Relaxed structures: Mg2Ir5GaB2

In Mg2Ir5GaB2, one Ga atom in 4 was replaced by Al, Zn or In. All runs used one cell of 40 atoms, in which the atoms and the lattice relaxed.

Mg2Ir5GaB2 (P4/mbm), relaxed in r2SCAN:
{"group": "P4/mbm", "cell": {"a": 9.404, "c": 2.923}, "sites": [["B", "4g", 0.1259, 0.3741, 0], ["Ga", "2a", 0, 0, 0], ["Ir", "2c", 0, 0.5, 0.5], ["Ir", "8j", 0.0713, 0.2147, 0.5], ["Mg", "4g", 0.1763, 0.6763, 0]]}

Mg2Ir5GaB2 (P4/mbm), relaxed in PBEsol:
{"group": "P4/mbm", "cell": {"a": 9.382, "c": 2.914}, "sites": [["B", "4g", 0.126, 0.374, 0], ["Ga", "2a", 0, 0, 0], ["Ir", "2c", 0, 0.5, 0.5], ["Ir", "8j", 0.0706, 0.2148, 0.5], ["Mg", "4g", 0.1764, 0.6764, 0]]}

Mg2Ir5GaB2 (P4/mbm), relaxed in r2SCAN+rVV10:
{"group": "P4/mbm", "cell": {"a": 9.378, "c": 2.916}, "sites": [["B", "4g", 0.1259, 0.3741, 0], ["Ga", "2a", 0, 0, 0], ["Ir", "2c", 0, 0.5, 0.5], ["Ir", "8j", 0.0713, 0.2143, 0.5], ["Mg", "4g", 0.1762, 0.6762, 0]]}

Al substituting for Ga in Mg2Ir5GaB2 (P4/mbm), 1 in 4, relaxed in r2SCAN:
{"group": "P4/m", "cell": {"a": 9.399, "c": 5.846}, "sites": [["Al", "1a", 0, 0, 0], ["B", "4j", 0.1257, 0.3732, 0], ["B", "4k", 0.1261, 0.3745, 0.5], ["Ga", "1b", 0, 0, 0.5], ["Ga", "1c", 0.5, 0.5, 0], ["Ga", "1d", 0.5, 0.5, 0.5], ["Ir", "4i", 0, 0.5, 0.25], ["Ir", "8l", 0.071, 0.2145, 0.2498], ["Ir", "8l", 0.2852, 0.4287, 0.2497], ["Mg", "4j", 0.175, 0.6779, 0], ["Mg", "4k", 0.1762, 0.6766, 0.5]]}

Al substituting for Ga in Mg2Ir5GaB2 (P4/mbm), 1 in 4, relaxed in PBEsol:
{"group": "P4/m", "cell": {"a": 9.379, "c": 5.826}, "sites": [["Al", "1a", 0, 0, 0], ["B", "4j", 0.1258, 0.3731, 0], ["B", "4k", 0.1262, 0.3745, 0.5], ["Ga", "1b", 0, 0, 0.5], ["Ga", "1c", 0.5, 0.5, 0], ["Ga", "1d", 0.5, 0.5, 0.5], ["Ir", "4i", 0, 0.5, 0.2499], ["Ir", "8l", 0.0704, 0.2146, 0.25], ["Ir", "8l", 0.2851, 0.4294, 0.2498], ["Mg", "4j", 0.1754, 0.6777, 0], ["Mg", "4k", 0.1764, 0.6767, 0.5]]}

Al substituting for Ga in Mg2Ir5GaB2 (P4/mbm), 1 in 4, relaxed in r2SCAN+rVV10:
{"group": "P4/m", "cell": {"a": 9.375, "c": 5.83}, "sites": [["Al", "1a", 0, 0, 0], ["B", "4j", 0.1257, 0.3732, 0], ["B", "4k", 0.1261, 0.3745, 0.5], ["Ga", "1b", 0, 0, 0.5], ["Ga", "1c", 0.5, 0.5, 0], ["Ga", "1d", 0.5, 0.5, 0.5], ["Ir", "4i", 0, 0.5, 0.25], ["Ir", "8l", 0.071, 0.2142, 0.2499], ["Ir", "8l", 0.2856, 0.4287, 0.2497], ["Mg", "4j", 0.175, 0.6777, 0], ["Mg", "4k", 0.1761, 0.6765, 0.5]]}

Zn substituting for Ga in Mg2Ir5GaB2 (P4/mbm), 1 in 4, relaxed in r2SCAN:
{"group": "P4/m", "cell": {"a": 9.406, "c": 5.838}, "sites": [["B", "4j", 0.1257, 0.3735, 0], ["B", "4k", 0.1257, 0.373, 0.5], ["Ga", "1b", 0, 0, 0.5], ["Ga", "1c", 0.5, 0.5, 0], ["Ga", "1d", 0.5, 0.5, 0.5], ["Ir", "4i", 0, 0.5, 0.2499], ["Ir", "8l", 0.071, 0.2149, 0.2509], ["Ir", "8l", 0.2852, 0.4291, 0.2498], ["Mg", "4j", 0.1752, 0.6779, 0], ["Mg", "4k", 0.1769, 0.6757, 0.5], ["Zn", "1a", 0, 0, 0]]}

Zn substituting for Ga in Mg2Ir5GaB2 (P4/mbm), 1 in 4, relaxed in PBEsol:
{"group": "P4/m", "cell": {"a": 9.384, "c": 5.818}, "sites": [["B", "4j", 0.1258, 0.3735, 0], ["B", "4k", 0.1257, 0.3729, 0.5], ["Ga", "1b", 0, 0, 0.5], ["Ga", "1c", 0.5, 0.5, 0], ["Ga", "1d", 0.5, 0.5, 0.5], ["Ir", "4i", 0, 0.5, 0.25], ["Ir", "8l", 0.0703, 0.2148, 0.2507], ["Ir", "8l", 0.2851, 0.4297, 0.2499], ["Mg", "4j", 0.1757, 0.6777, 0], ["Mg", "4k", 0.1768, 0.6761, 0.5], ["Zn", "1a", 0, 0, 0]]}

Zn substituting for Ga in Mg2Ir5GaB2 (P4/mbm), 1 in 4, relaxed in r2SCAN+rVV10:
{"group": "P4/m", "cell": {"a": 9.378, "c": 5.825}, "sites": [["B", "4j", 0.1256, 0.3734, 0], ["B", "4k", 0.1256, 0.3729, 0.5], ["Ga", "1b", 0, 0, 0.5], ["Ga", "1c", 0.5, 0.5, 0], ["Ga", "1d", 0.5, 0.5, 0.5], ["Ir", "4i", 0, 0.5, 0.2499], ["Ir", "8l", 0.071, 0.2145, 0.2508], ["Ir", "8l", 0.2856, 0.4291, 0.2498], ["Mg", "4j", 0.1752, 0.6778, 0], ["Mg", "4k", 0.1766, 0.6758, 0.5], ["Zn", "1a", 0, 0, 0]]}

In substituting for Ga in Mg2Ir5GaB2 (P4/mbm), 1 in 4, relaxed in r2SCAN:
{"group": "P4/m", "cell": {"a": 9.454, "c": 5.876}, "sites": [["B", "4j", 0.127, 0.3743, 0], ["B", "4k", 0.1283, 0.3799, 0.5], ["Ga", "1b", 0, 0, 0.5], ["Ga", "1c", 0.5, 0.5, 0], ["Ga", "1d", 0.5, 0.5, 0.5], ["In", "1a", 0, 0, 0], ["Ir", "4i", 0, 0.5, 0.2481], ["Ir", "8l", 0.0746, 0.22, 0.2573], ["Ir", "8l", 0.2856, 0.432, 0.2488], ["Mg", "4j", 0.1754, 0.6787, 0], ["Mg", "4k", 0.1788, 0.6735, 0.5]]}

In substituting for Ga in Mg2Ir5GaB2 (P4/mbm), 1 in 4, relaxed in PBEsol:
{"group": "P4/m", "cell": {"a": 9.432, "c": 5.856}, "sites": [["B", "4j", 0.1271, 0.3741, 0], ["B", "4k", 0.1283, 0.38, 0.5], ["Ga", "1b", 0, 0, 0.5], ["Ga", "1c", 0.5, 0.5, 0], ["Ga", "1d", 0.5, 0.5, 0.5], ["In", "1a", 0, 0, 0], ["Ir", "4i", 0, 0.5, 0.2479], ["Ir", "8l", 0.0738, 0.22, 0.2573], ["Ir", "8l", 0.2855, 0.4324, 0.2488], ["Mg", "4j", 0.1756, 0.6787, 0], ["Mg", "4k", 0.1786, 0.6739, 0.5]]}

In substituting for Ga in Mg2Ir5GaB2 (P4/mbm), 1 in 4, relaxed in r2SCAN+rVV10:
{"group": "P4/m", "cell": {"a": 9.428, "c": 5.86}, "sites": [["B", "4j", 0.1269, 0.3743, 0], ["B", "4k", 0.1283, 0.3799, 0.5], ["Ga", "1b", 0, 0, 0.5], ["Ga", "1c", 0.5, 0.5, 0], ["Ga", "1d", 0.5, 0.5, 0.5], ["In", "1a", 0, 0, 0], ["Ir", "4i", 0, 0.5, 0.2481], ["Ir", "8l", 0.0745, 0.2195, 0.2573], ["Ir", "8l", 0.286, 0.4319, 0.2488], ["Mg", "4j", 0.1753, 0.6786, 0], ["Mg", "4k", 0.1786, 0.6735, 0.5]]}
